Monoclinic FeNiP2Br2 from first principles

The starting structure is that of CoSe2 (Pnnm), with Se replaced by equal parts of P and Br and Co replaced by equal parts of Fe and Ni in one ordered arrangement.

PBEsol: plane-wave DFT (VASP), gave the structure
PET-OMat-S: machine-learned potential, relaxed for itself
r2SCAN: meta-GGA DFT (VASP), relaxed for itself

Computing times, on virtual CPUs of a shared AMD EPYC server
Method | k-points | One run
PBEsol (VASP) | 7×11×6 | 2.5 min on 1 CPU
r2SCAN (VASP) | 7×11×6 | 2.5 min on 8 CPUs
PET-OMat-S | n/a | under 1 s on 1 CPU
One run is the wall time to compute the 6-atom cell from scratch, at fixed geometry with those k-points, plus any analysis of its bands, orbitals and charges, which differs between methods.

The properties listed below are for a state with no moment on Fe or Ni. The formation energy's elemental references include the Br2 molecule and orthorhombic P. The density of states is a broadened average over interpolated bands, and can be 20% or more from the value at the Fermi level itself.

data_FeNiP2Br2
_symmetry_space_group_name_H-M 'Pm'
_symmetry_Int_Tables_number 6
_cell_length_a 5.276
_cell_length_b 3.387
_cell_length_c 5.61
_cell_angle_alpha 90
_cell_angle_beta 93.21
_cell_angle_gamma 90
loop_
_atom_site_label
_atom_site_fract_x
_atom_site_fract_y
_atom_site_fract_z
P1 0.2219 0.5 0.6504
P2 0.2579 0 0.1346
Fe1 0.0494 0.5 0.99
Ni1 0.4234 0 0.5043
Br1 0.8324 0.5 0.3607
Br2 0.715 0 0.86

Method | Formation energy (eV/atom) | Volume per atom (Å³) | Bulk modulus (GPa) | Density of states at E_F (states/eV per atom)
PBEsol | −0.276 | 16.68 | n/a | 0.53
PET-OMat-S | −0.214 | 18.07 | 48 | n/a
r2SCAN | n/a | 18.23 | n/a | 0.52

It has no band gap in PBEsol, and the states at the Fermi level are mainly Fe d and Ni d.

At 0 K, PET-OMat-S finds no imaginary vibration in a supercell of 12 atoms.